Cubic Fe4Al3Ge from first principles

Fe4Al3Ge was modelled from FeSi (Pm-3m) by replacing Si by Ge, then replacing Ge by Al, then replacing 25% of the Al by Ge in an ordered pattern.

How was it computed?
PBEsol: plane-wave DFT (our DFT code), gave the structure
HSE06: hybrid DFT (our DFT code), relaxed for itself
MACE-MPA-0: machine-learned potential, relaxed for itself

Computing times, on virtual CPUs of a shared AMD EPYC server
Method | k-points | One run
PBEsol (our DFT code) | 10×10×10 | 37 s on 1 CPU
r2SCAN (VASP) | 10×10×10 | not given
HSE06 (our DFT code) | 8×8×8 | 39 s on 12 CPUs
RPA@PBEsol (VASP) | n/a | not given
MACE-MPA-0 | n/a | under 1 s on 1 CPU
PBEsol+DMFT (w2dynamics) | 14×14×14 | not given
One run is the wall time to compute the 8-atom cell from scratch, at fixed geometry with those k-points, plus any analysis of its bands, orbitals and charges, which differs between methods. The RPA's time for a cell covers about twenty starts of its program, on the primitive cell and several k-meshes, which count as one run. DMFT's k-points and times are for primitive cells, which can have fewer atoms, and one run covers its bands and all the iterations of its loop.

HSE06 tends to make a metal's bands too wide and its moments too large, so a GGA is often nearer to measurement. The density of states is a broadened average over interpolated bands, and can be 20% or more from the value at the Fermi level itself. Bulk Fe4Al3Ge was computed with parallel spins. At its relaxed geometry under PBEsol, the lower of two antiparallel starts ends within 15 meV per magnetic atom, so the true order is left open.

What does the calculation predict?
Property | PBEsol | HSE06 | MACE-MPA-0
Formation energy (eV/atom) | −0.337 | n/a | −0.263
Spin moment per atom (μB) | 0.21 | 0.34 | n/a
Volume per atom (Å³) | 11.39 | n/a | 11.60
Bulk modulus (GPa) | 202 | n/a | 165
Density of states within 0.4 eV of E_F (states/eV per atom) | 1.04 | 0.20 | n/a

It has no band gap in PBEsol, and the states at the Fermi level are mainly Fe d. It has none in HSE06 either. r2SCAN in the program VASP disagrees on the formation energy, giving −0.087 eV/atom. Dynamical mean-field theory (PBEsol+DMFT in w2dynamics; U = 6.6 eV and J = 0.82 eV on Fe d) describes the paramagnet at 600 K. Such results depend on U and J. The paramagnet is a Fermi liquid. It has a mass enhancement of 1.5 and no large unscreened d moment.

What is known of its stability?
At 0 K, PBEsol finds no imaginary vibration at the zone centre. Its PBEsol energy of mixing from FeAl and FeGe in the Pm-3m structure is −46 meV/atom. The RPA's numerical error is about 5 meV per atom in a crystal with a clear gap and 15 in one without (40 in a magnetic metal), or at times three times that, so it doesn't resolve smaller differences. Its formation energies count from magnetic elements whose own energies can be 0.1 to 0.2 eV per atom off. In RPA@PBEsol (VASP), at the PBEsol geometry and so with some strain energy, this crystal's formation energy from the elements is −0.191 eV/atom, and its energy of mixing from FeAl and FeGe in the Pm-3m structure is −29.7 meV/atom.

Where are the atoms?
The crystal is cubic (Im-3m). Its primitive cell in extended XYZ format, in Å:
8
Lattice="2.8351 2.8351 2.8351 -2.8351 2.8351 -2.8351 -2.8351 -2.8351 2.8351" pbc="T T T"
Ge 1.418 1.418 1.418
Al -1.418 1.418 1.418
Al -1.418 -1.418 1.418
Al -1.418 1.418 -1.418
Fe 0 0 0
Fe -2.835 0 0
Fe 0 0 2.835
Fe 0 2.835 0